Relaxed structures: Cu3S2Se

Biaxial strain was applied to Cu3S2Se in the (0001) plane. Positive strain is tensile. The atoms and the rest of the lattice relaxed, so that the only stress is the imposed one.

Cu3S2Se (P-6m2), -1.5% biaxial strain in the (0001) plane, relaxed in PBEsol (VASP):
{"group": "P-6m2", "cell": {"a": 3.744, "c": 16.716}, "sites": [["Cu", "1d", "1/3", "2/3", 0.5], ["Cu", "1e", "2/3", "1/3", 0], ["Cu", "2h", "1/3", "2/3", 0.1385], ["Cu", "2i", "2/3", "1/3", 0.3647], ["S", "1c", "1/3", "2/3", 0], ["S", "1f", "2/3", "1/3", 0.5], ["S", "2g", 0, 0, 0.1788], ["Se", "2g", 0, 0, 0.3132]]}

Cu3S2Se (P-6m2), -3% biaxial strain in the (0001) plane, relaxed in PBEsol (VASP):
{"group": "P-6m2", "cell": {"a": 3.687, "c": 16.856}, "sites": [["Cu", "1d", "1/3", "2/3", 0.5], ["Cu", "1e", "2/3", "1/3", 0], ["Cu", "2h", "1/3", "2/3", 0.1372], ["Cu", "2i", "2/3", "1/3", 0.3663], ["S", "1c", "1/3", "2/3", 0], ["S", "1f", "2/3", "1/3", 0.5], ["S", "2g", 0, 0, 0.1792], ["Se", "2g", 0, 0, 0.3121]]}

Cu3S2Se (P-6m2), -4.5% biaxial strain in the (0001) plane, relaxed in PBEsol (VASP):
{"group": "P-6m2", "cell": {"a": 3.63, "c": 17.017}, "sites": [["Cu", "1d", "1/3", "2/3", 0.5], ["Cu", "1e", "2/3", "1/3", 0], ["Cu", "2h", "1/3", "2/3", 0.1354], ["Cu", "2i", "2/3", "1/3", 0.368], ["S", "1c", "1/3", "2/3", 0], ["S", "1f", "2/3", "1/3", 0.5], ["S", "2g", 0, 0, 0.1796], ["Se", "2g", 0, 0, 0.3109]]}

Cu3S2Se (P-6m2), -4.5% biaxial strain in the (0001) plane, other dimensions held, relaxed in PBEsol (VASP):
{"group": "P-6m2", "cell": {"a": 3.63, "c": 16.59}, "sites": [["Cu", "1d", "1/3", "2/3", 0.5], ["Cu", "1e", "2/3", "1/3", 0], ["Cu", "2h", "1/3", "2/3", 0.1367], ["Cu", "2i", "2/3", "1/3", 0.3666], ["S", "1c", "1/3", "2/3", 0], ["S", "1f", "2/3", "1/3", 0.5], ["S", "2g", 0, 0, 0.1785], ["Se", "2g", 0, 0, 0.3119]]}
